Relaxed structures: Ni2ZnAl2

The amount of Li in Ni2ZnAl2 was varied, by putting it in place of one Zn atom in cells of 40 and 20 atoms. In each cell the atoms and the lattice relaxed.

Ni2ZnAl2 (P4/mbm), relaxed in PBEsol (our DFT code):
{"group": "P4/mbm", "cell": {"a": 6.644, "c": 2.876}, "sites": [["Al", "4h", 0.1518, 0.3482, 0.5], ["Ni", "4g", 0.1441, 0.6441, 0], ["Zn", "2a", 0, 0, 0]]}

Ni2ZnAl2 (P4/mbm), relaxed in SG4 (VASP):
{"group": "P4/mbm", "cell": {"a": 6.653, "c": 2.877}, "sites": [["Al", "4h", 0.152, 0.348, 0.5], ["Ni", "4g", 0.1438, 0.6438, 0], ["Zn", "2a", 0, 0, 0]]}

Ni2ZnAl2 (P4/mbm), relaxed in HSE06 (our DFT code):
{"group": "P4/mbm", "cell": {"a": 6.684, "c": 2.869}, "sites": [["Al", "4h", 0.1498, 0.3502, 0.5], ["Ni", "4g", 0.1455, 0.6455, 0], ["Zn", "2a", 0, 0, 0]]}

Ni2ZnAl2 (P4/mbm), relaxed in HSE12s (our DFT code):
{"group": "P4/mbm", "cell": {"a": 6.668, "c": 2.864}, "sites": [["Al", "4h", 0.1495, 0.3505, 0.5], ["Ni", "4g", 0.1456, 0.6456, 0], ["Zn", "2a", 0, 0, 0]]}

Li substituting for Zn in Ni2ZnAl2 (P4/mbm), 12.5% Li, relaxed in r2SCAN (our DFT code):
{"group": "I4/m", "cell": {"a": 9.494, "c": 11.299}, "sites": [["Al", "16i", 0.0982, 0.7536, 0.373], ["Al", "16i", 0.0998, 0.7498, 0.1226], ["Li", "2a", 0, 0, 0], ["Ni", "8h", 0.1029, 0.2484, 0.5], ["Ni", "8h", 0.1086, 0.2581, 0], ["Ni", "16i", 0.1051, 0.2502, 0.2469], ["Zn", "2b", 0, 0, 0.5], ["Zn", "4c", 0, 0.5, 0], ["Zn", "4d", 0, 0.5, 0.25], ["Zn", "4e", 0, 0, 0.2465]]}

Li substituting for Zn in Ni2ZnAl2 (P4/mbm), 12.5% Li, relaxed in PBEsol (our DFT code):
{"group": "I4/m", "cell": {"a": 9.466, "c": 11.335}, "sites": [["Al", "16i", 0.097, 0.7535, 0.373], ["Al", "16i", 0.0986, 0.75, 0.1226], ["Li", "2a", 0, 0, 0], ["Ni", "8h", 0.104, 0.2484, 0.5], ["Ni", "8h", 0.1096, 0.2582, 0], ["Ni", "16i", 0.1061, 0.2502, 0.2472], ["Zn", "2b", 0, 0, 0.5], ["Zn", "4c", 0, 0.5, 0], ["Zn", "4d", 0, 0.5, 0.25], ["Zn", "4e", 0, 0, 0.2461]]}

Li substituting for Zn in Ni2ZnAl2 (P4/mbm), 12.5% Li, relaxed in SG4 (VASP):
{"group": "I4/m", "cell": {"a": 9.478, "c": 11.338}, "sites": [["Al", "16i", 0.0967, 0.7536, 0.373], ["Al", "16i", 0.0983, 0.75, 0.1227], ["Li", "2a", 0, 0, 0], ["Ni", "8h", 0.1044, 0.2486, 0.5], ["Ni", "8h", 0.1098, 0.258, 0], ["Ni", "16i", 0.1065, 0.2504, 0.2472], ["Zn", "2b", 0, 0, 0.5], ["Zn", "4c", 0, 0.5, 0], ["Zn", "4d", 0, 0.5, 0.25], ["Zn", "4e", 0, 0, 0.2458]]}

Li substituting for Zn in Ni2ZnAl2 (P4/mbm), 12.5% Li, relaxed in HSE06 (our DFT code):
{"group": "I4/m", "cell": {"a": 9.49, "c": 11.384}, "sites": [["Al", "16i", 0.099, 0.7532, 0.3731], ["Al", "16i", 0.1005, 0.7498, 0.1229], ["Li", "2a", 0, 0, 0], ["Ni", "8h", 0.1026, 0.2486, 0.5], ["Ni", "8h", 0.1081, 0.2573, 0], ["Ni", "16i", 0.1047, 0.25, 0.2469], ["Zn", "2b", 0, 0, 0.5], ["Zn", "4c", 0, 0.5, 0], ["Zn", "4d", 0, 0.5, 0.25], ["Zn", "4e", 0, 0, 0.2439]]}

Li substituting for Zn in Ni2ZnAl2 (P4/mbm), 12.5% Li, relaxed in HSE12s (our DFT code):
{"group": "I4/m", "cell": {"a": 9.452, "c": 11.402}, "sites": [["Al", "16i", 0.0994, 0.753, 0.3731], ["Al", "16i", 0.1008, 0.7499, 0.123], ["Li", "2a", 0, 0, 0], ["Ni", "8h", 0.1025, 0.2486, 0.5], ["Ni", "8h", 0.1078, 0.257, 0], ["Ni", "16i", 0.1046, 0.2499, 0.2471], ["Zn", "2b", 0, 0, 0.5], ["Zn", "4c", 0, 0.5, 0], ["Zn", "4d", 0, 0.5, 0.25], ["Zn", "4e", 0, 0, 0.2438]]}

Li substituting for Zn in Ni2ZnAl2 (P4/mbm), 25% Li, relaxed in r2SCAN (our DFT code):
{"group": "P4/m", "cell": {"a": 6.725, "c": 5.635}, "sites": [["Al", "8l", 0.1487, 0.3463, 0.2491], ["Li", "1a", 0, 0, 0], ["Ni", "4j", 0.1493, 0.6382, 0], ["Ni", "4k", 0.1448, 0.645, 0.5], ["Zn", "1b", 0, 0, 0.5], ["Zn", "1c", 0.5, 0.5, 0], ["Zn", "1d", 0.5, 0.5, 0.5]]}

Li substituting for Zn in Ni2ZnAl2 (P4/mbm), 25% Li, relaxed in PBEsol (our DFT code):
{"group": "P4/m", "cell": {"a": 6.704, "c": 5.652}, "sites": [["Al", "8l", 0.1493, 0.3444, 0.249], ["Li", "1a", 0, 0, 0], ["Ni", "4j", 0.1487, 0.6366, 0], ["Ni", "4k", 0.1443, 0.6434, 0.5], ["Zn", "1b", 0, 0, 0.5], ["Zn", "1c", 0.5, 0.5, 0], ["Zn", "1d", 0.5, 0.5, 0.5]]}

Li substituting for Zn in Ni2ZnAl2 (P4/mbm), 25% Li, relaxed in SG4 (VASP):
{"group": "P4/m", "cell": {"a": 6.712, "c": 5.655}, "sites": [["Al", "8l", 0.1497, 0.3442, 0.2491], ["Li", "1a", 0, 0, 0], ["Ni", "4j", 0.1482, 0.6365, 0], ["Ni", "4k", 0.144, 0.6429, 0.5], ["Zn", "1b", 0, 0, 0.5], ["Zn", "1c", 0.5, 0.5, 0], ["Zn", "1d", 0.5, 0.5, 0.5]]}

Li substituting for Zn in Ni2ZnAl2 (P4/mbm), 25% Li, relaxed in HSE06 (our DFT code):
{"group": "P4/m", "cell": {"a": 6.707, "c": 5.699}, "sites": [["Al", "8l", 0.1474, 0.3467, 0.2492], ["Li", "1a", 0, 0, 0], ["Ni", "4j", 0.1497, 0.6389, 0], ["Ni", "4k", 0.1455, 0.6452, 0.5], ["Zn", "1b", 0, 0, 0.5], ["Zn", "1c", 0.5, 0.5, 0], ["Zn", "1d", 0.5, 0.5, 0.5]]}

Li substituting for Zn in Ni2ZnAl2 (P4/mbm), 25% Li, relaxed in HSE12s (our DFT code):
{"group": "P4/m", "cell": {"a": 6.684, "c": 5.698}, "sites": [["Al", "8l", 0.1472, 0.347, 0.2492], ["Li", "1a", 0, 0, 0], ["Ni", "4j", 0.1497, 0.6393, 0], ["Ni", "4k", 0.1456, 0.6454, 0.5], ["Zn", "1b", 0, 0, 0.5], ["Zn", "1c", 0.5, 0.5, 0], ["Zn", "1d", 0.5, 0.5, 0.5]]}
